Computed properties of LaInSe2 (Pm)

LaInSe2 was derived from LaGaSe2 (Cm) by replacing Ga by In.

PBEsol: plane-wave DFT (VASP), gave the structure
PET-OMat-S: machine-learned potential, relaxed for itself
r2SCAN: meta-GGA DFT (GPAW), relaxed for itself

Computing times, on virtual CPUs of a shared Intel Xeon server
Method | k-points | One run
PBEsol (VASP) | 6×6×7 | not given
r2SCAN (GPAW) | 6×6×7 | 12 min on 8 CPUs
HSE06 (VASP) | 6×6×6 | not given
PET-OMat-S | n/a | under 1 s on 1 CPU
One run is the wall time to compute the 8-atom cell from scratch, at fixed geometry with those k-points, plus any analysis of its bands, orbitals and charges, which differs between methods. HSE06 (VASP) takes its exact exchange from every second k-point along each axis.

To within 0.02 Å, the relaxed crystal has the higher symmetry Amm2. In a test of crystals so near a higher symmetry, about one in twenty had stopped over 1 meV per atom short of its minimum. The density of states is a broadened average over interpolated bands, and can be 20% or more from the value at the Fermi level itself.

The crystal is monoclinic, Pm (No. 6), with a = 4.115 Å, b = 4.412 Å, c = 5.975 Å, β = 110.1°. Its sites are In 1a (0.795, 0, 0.587); Se 1a (0.560, 0, 0.116), 1b (0.293, 1/2, 0.582); La 1b (0.007, 1/2, 0.010).

Property | PBEsol | PET-OMat-S | r2SCAN
Band gap (eV) | 0.00 | n/a | 0.20
Formation energy (eV/atom) | −1.389 | −1.380 | −1.601
Volume per atom (Å³) | 25.46 | 26.84 | 26.57
Bulk modulus (GPa) | n/a | 54 | n/a
Density of states within 0.4 eV of E_F (states/eV per atom) | 0.09 | n/a | n/a

It has no band gap in PBEsol.

At 0 K, PET-OMat-S finds no imaginary vibration in a supercell of 64 atoms.